Crystal record: Pb2HfZrO6 (R3)

This crystal was modelled from PbHfO3 (R-3) by replacing 50% of the Hf by Zr in an ordered pattern.

Method
The geometry is from PBEsol (our DFT code, 420 eV cutoff) under symmetry constraints. Single-point runs followed with the hybrid DD-RSH-CAM (VASP). Values from r2SCAN (our DFT code) follow a separate relaxation.

Computing times, on virtual CPUs of a shared AMD EPYC server
Method | k-points | One run
PBEsol (our DFT code) | 6×6×6 | 42 s on 1 CPU
r2SCAN (our DFT code) | 6×6×6 | 40 s on 1 CPU
mBEEF (VASP) | 6×6×6 | not given
DD-RSH-CAM (VASP) | 3×3×3 | not given
One run is the wall time to compute the 10-atom cell from scratch, at fixed geometry with those k-points, plus any analysis of its bands, orbitals and charges, which differs between methods. One run of DD-RSH-CAM (VASP) leaves out the run for its permittivity.

The DD-RSH-CAM k-mesh misses a band edge, which was reached by a step of 0.08 eV along the PBEsol bands. Spin-orbit coupling is left out of the properties listed below, though the crystal holds Pb. DD-RSH-CAM is a range-separated dielectric-dependent hybrid on PBE, with full exact exchange at short range and a share 1/ε∞ at long range. Its range is here the published mean, and isn't fitted. By the cell's electronic permittivity in r2SCAN, 1/ε∞ is 21.2%. A review of the runs doubts the volume per atom and mean static permittivity from PBEsol (our DFT code), as the cell may not be fully relaxed.

Structure
{"space_group": "R3 (No. 146, hexagonal axes)", "abc_angstrom": [5.533, 5.533, 18.641], "angles": [90, 90, 120], "sites": [["O", "9b", 0.0303, 0.3318, 0.2732], ["O", "9b", 0.6385, 0.0052, 0.0601], ["Zr", "3a", 0, 0, 0.3356], ["Hf", "3a", 0, 0, 0.6644], ["Pb", "3a", 0, 0, 0.1185], ["Pb", "3a", 0, 0, 0.8815]]}

Properties
Band gap (eV): PBEsol gives 2.90, DD-RSH-CAM gives 4.59, r2SCAN gives 3.36
Formation energy (eV/atom): PBEsol gives −2.509, r2SCAN gives −2.703
Volume per atom (Å³): PBEsol gives 16.47, r2SCAN gives 17.45
Mean static permittivity: PBEsol gives 17.8, r2SCAN gives 14.9

In PBEsol the gap is indirect; the valence edge is mainly O p and Pb s. The hybrid HSE06 in the program VASP has no result, as it relaxes the crystal to another structure. The hybrid HSE06 in our DFT code has no result, as it relaxes the crystal to another structure.

Stability
At 0 K, PBEsol finds no imaginary vibration at the zone centre.